Relaxed structures: Zn6S5Se

In Zn6S5Se, every Zn atom was replaced by Mg or Cd. Each began in the structure of Zn6S5Se, and the atoms and the lattice relaxed within its symmetry.

Zn6S5Se (P3m1), relaxed in PBEsol (VASP):
{"group": "P3m1", "cell": {"a": 3.82, "c": 18.757}, "sites": [["S", "1a", 0, 0, 0.4559], ["S", "1b", "1/3", "2/3", 0.1276], ["S", "1b", "1/3", "2/3", 0.6206], ["S", "1c", "2/3", "1/3", 0.2918], ["S", "1c", "2/3", "1/3", 0.963], ["Se", "1a", 0, 0, 0.7905], ["Zn", "1a", 0, 0, 0.3321], ["Zn", "1a", 0, 0, 0.6606], ["Zn", "1b", "1/3", "2/3", 0.0035], ["Zn", "1b", "1/3", "2/3", 0.4965], ["Zn", "1c", "2/3", "1/3", 0.168], ["Zn", "1c", "2/3", "1/3", 0.8399]]}

Mg6S5Se (P3m1), relaxed in PBEsol (VASP):
{"group": "P3m1", "cell": {"a": 4.036, "c": 19.646}, "sites": [["Mg", "1a", 0, 0, 0.3318], ["Mg", "1a", 0, 0, 0.6594], ["Mg", "1b", "1/3", "2/3", 0.004], ["Mg", "1b", "1/3", "2/3", 0.4963], ["Mg", "1c", "2/3", "1/3", 0.1672], ["Mg", "1c", "2/3", "1/3", 0.8395], ["S", "1a", 0, 0, 0.4565], ["S", "1b", "1/3", "2/3", 0.1283], ["S", "1b", "1/3", "2/3", 0.6206], ["S", "1c", "2/3", "1/3", 0.292], ["S", "1c", "2/3", "1/3", 0.9642], ["Se", "1a", 0, 0, 0.7903]]}
